Relaxed structures: SrRuO3

Biaxial strain was applied to SrRuO3 in the (001) plane. Positive strain is tensile. Indices refer to the conventional cell of the ordered crystal (I4/mcm). The atoms and the rest of the lattice relaxed, so that the only stress is the imposed one.

SrRuO3 (I4/mcm), -1% biaxial strain in the (001) plane, spin-polarized, relaxed in PBE (GPAW):
{"group": "I4/mcm", "cell": {"a": 5.498, "c": 8.099}, "sites": [["O", "4a", 0, 0, 0.25], ["O", "8h", 0.2009, 0.2991, 0.5], ["Ru", "4c", 0, 0, 0], ["Sr", "4b", 0, 0.5, 0.25]]}

SrRuO3 (I4/mcm), +1% biaxial strain in the (001) plane, spin-polarized, relaxed in PBE (GPAW):
{"group": "I4/mcm", "cell": {"a": 5.609, "c": 7.968}, "sites": [["O", "4a", 0, 0, 0.25], ["O", "8h", 0.2066, 0.2934, 0.5], ["Ru", "4c", 0, 0, 0], ["Sr", "4b", 0, 0.5, 0.25]]}

SrRuO3 (I4/mcm), +2% biaxial strain in the (001) plane, spin-polarized, relaxed in PBE (GPAW):
{"group": "I4/mcm", "cell": {"a": 5.665, "c": 7.909}, "sites": [["O", "4a", 0, 0, 0.25], ["O", "8h", 0.2087, 0.2913, 0.5], ["Ru", "4c", 0, 0, 0], ["Sr", "4b", 0, 0.5, 0.25]]}

SrRuO3 (I4/mcm), +2% biaxial strain in the (001) plane, other dimensions held, spin-polarized, relaxed in PBE (GPAW):
{"group": "I4/mcm", "cell": {"a": 5.665, "c": 8.031}, "sites": [["O", "4a", 0, 0, 0.25], ["O", "8h", 0.2075, 0.2925, 0.5], ["Ru", "4c", 0, 0, 0], ["Sr", "4b", 0, 0.5, 0.25]]}
